Relaxed structures: TaNbMo2P4

Biaxial strain was applied to TaNbMo2P4 in the (001) plane. Positive strain is tensile. Indices refer to the conventional cell of the ordered crystal (Amm2). The atoms and the rest of the lattice relaxed, so that the only stress is the imposed one.

TaNbMo2P4 (Amm2), relaxed in PBE (GPAW):
{"group": "Amm2", "cell": {"a": 3.281, "b": 6.526, "c": 11.404}, "sites": [["Mo", "2a", 0, 0, 0.9979], ["Mo", "2b", 0.5, 0, 0.2523], ["Nb", "2b", 0.5, 0, 0.75], ["P", "4d", 0, 0.2477, 0.333], ["P", "4e", 0.5, 0.2414, 0.0838], ["Ta", "2a", 0, 0, 0.4994]]}

TaNbMo2P4 (Amm2), -1.5% biaxial strain in the (001) plane, relaxed in r2SCAN (VASP):
{"group": "Amm2", "cell": {"a": 3.228, "b": 6.398, "c": 11.535}, "sites": [["Mo", "2a", 0, 0, 0.9973], ["Mo", "2b", 0.5, 0, 0.2519], ["Nb", "2b", 0.5, 0, 0.749], ["P", "4d", 0, 0.2471, 0.3338], ["P", "4e", 0.5, 0.2412, 0.0844], ["Ta", "2a", 0, 0, 0.4987]]}

TaNbMo2P4 (Amm2), -1.5% biaxial strain in the (001) plane, relaxed in PBE (GPAW):
{"group": "Amm2", "cell": {"a": 3.231, "b": 6.427, "c": 11.559}, "sites": [["Mo", "2a", 0, 0, 0.9971], ["Mo", "2b", 0.5, 0, 0.2519], ["Nb", "2b", 0.5, 0, 0.7488], ["P", "4d", 0, 0.2476, 0.3337], ["P", "4e", 0.5, 0.241, 0.0846], ["Ta", "2a", 0, 0, 0.4988]]}

TaNbMo2P4 (Amm2), +1.5% biaxial strain in the (001) plane, relaxed in r2SCAN (VASP):
{"group": "Amm2", "cell": {"a": 3.326, "b": 6.592, "c": 11.249}, "sites": [["Mo", "2a", 0, 0, 0.9987], ["Mo", "2b", 0.5, 0, 0.2527], ["Nb", "2b", 0.5, 0, 0.7511], ["P", "4d", 0, 0.2473, 0.3325], ["P", "4e", 0.5, 0.2418, 0.083], ["Ta", "2a", 0, 0, 0.4999]]}

TaNbMo2P4 (Amm2), +1.5% biaxial strain in the (001) plane, relaxed in PBE (GPAW):
{"group": "Amm2", "cell": {"a": 3.33, "b": 6.623, "c": 11.261}, "sites": [["Mo", "2a", 0, 0, 0.9987], ["Mo", "2b", 0.5, 0, 0.2527], ["Nb", "2b", 0.5, 0, 0.751], ["P", "4d", 0, 0.2478, 0.3323], ["P", "4e", 0.5, 0.2418, 0.0831], ["Ta", "2a", 0, 0, 0.5]]}

TaNbMo2P4 (Amm2), +3% biaxial strain in the (001) plane, relaxed in r2SCAN (VASP):
{"group": "Amm2", "cell": {"a": 3.376, "b": 6.69, "c": 11.118}, "sites": [["Mo", "2a", 0, 0, 0.9994], ["Mo", "2b", 0.5, 0, 0.2531], ["Nb", "2b", 0.5, 0, 0.752], ["P", "4d", 0, 0.2475, 0.3319], ["P", "4e", 0.5, 0.242, 0.0824], ["Ta", "2a", 0, 0, 0.5004]]}

TaNbMo2P4 (Amm2), +3% biaxial strain in the (001) plane, relaxed in PBE (GPAW):
{"group": "Amm2", "cell": {"a": 3.379, "b": 6.721, "c": 11.124}, "sites": [["Mo", "2a", 0, 0, 0.9995], ["Mo", "2b", 0.5, 0, 0.2531], ["Nb", "2b", 0.5, 0, 0.752], ["P", "4d", 0, 0.248, 0.3316], ["P", "4e", 0.5, 0.242, 0.0824], ["Ta", "2a", 0, 0, 0.5006]]}

TaNbMo2P4 (Amm2), +3% biaxial strain in the (001) plane, other dimensions held, relaxed in r2SCAN (VASP):
{"group": "Amm2", "cell": {"a": 3.376, "b": 6.69, "c": 11.39}, "sites": [["Mo", "2a", 0, 0, 0.9987], ["Mo", "2b", 0.5, 0, 0.2528], ["Nb", "2b", 0.5, 0, 0.7512], ["P", "4d", 0, 0.2472, 0.3326], ["P", "4e", 0.5, 0.2417, 0.0829], ["Ta", "2a", 0, 0, 0.4995]]}

TaNbMo2P4 (Amm2), +3% biaxial strain in the (001) plane, other dimensions held, relaxed in PBE (GPAW):
{"group": "Amm2", "cell": {"a": 3.379, "b": 6.721, "c": 11.403}, "sites": [["Mo", "2a", 0, 0, 0.9988], ["Mo", "2b", 0.5, 0, 0.2527], ["Nb", "2b", 0.5, 0, 0.7512], ["P", "4d", 0, 0.2477, 0.3324], ["P", "4e", 0.5, 0.2417, 0.0831], ["Ta", "2a", 0, 0, 0.4997]]}
